Crystal record: Zn5CdB2P2O14 (P1)

This crystal was built from Zn3BPO7 (Cm) by replacing 16.7% of the Zn by Cd in an ordered pattern.

How was it computed?
r2SCAN: meta-GGA DFT (VASP), gave the structure
HSE06: hybrid DFT (VASP), at the r2SCAN geometry
PBEsol: plane-wave DFT (VASP), relaxed for itself

Computing times, on virtual CPUs of a shared Intel Xeon server
Method | k-points | One run
r2SCAN (VASP) | 3×3×6 | 5.8 min on 16 CPUs
PBEsol (VASP) | 3×3×6 | 3.3 min on 6 CPUs
HSE06 (VASP) | 2×2×3 | 9 min on 16 CPUs
One run is the wall time to compute the 24-atom cell from scratch, at fixed geometry with those k-points, plus any analysis of its bands, orbitals and charges, which differs between methods.

The formation energy's elemental references include orthorhombic P.

What does the calculation predict?
Band gap (eV): r2SCAN gives 3.66, HSE06 gives 4.96, PBEsol gives 3.00
Formation energy (eV/atom): r2SCAN gives −2.129, PBEsol gives −1.960
Volume per atom (Å³): r2SCAN gives 11.25, PBEsol gives 11.28
Harmonic-mean electron mass (m_e): r2SCAN gives 0.447, PBEsol gives 0.436

In r2SCAN the gap is indirect; the valence edge is mainly O p; the conduction edge is mainly O s and Zn s.

Where are the atoms?
The crystal is triclinic (P1). Its primitive cell in extended XYZ format, in Å:
24
Lattice="4.9213 -6.5218 0.0504 4.7948 6.426 -0.0977 -2.4407 -0.0253 4.3069" pbc="T T T"
B 2.555 3.647 1.463
B 2.596 -3.634 1.521
O -0.466 -0.12 1.599
O -0.8 -0.184 4.123
O 4.89 -0.095 1.035
O 6.296 -0.137 3.115
O 4.121 -1.342 3.066
O 4.147 1.189 3.034
O 6.097 -2.976 1.308
O 6.019 2.734 1.256
O 1.012 1.226 3.105
O 1.144 -1.336 3.026
O 3.409 3.602 0.379
O 3.428 -3.413 0.438
O 3.05 3.715 2.743
O 3.165 -3.781 2.766
P 0.222 -0.109 2.975
P 4.863 -0.094 2.588
Cd 5.056 -4.985 0.231
Zn 2.356 4.986 4.196
Zn 2.591 -1.838 4.292
Zn 2.608 1.59 4.241
Zn 5.047 -3.269 2.976
Zn 4.951 3.176 2.857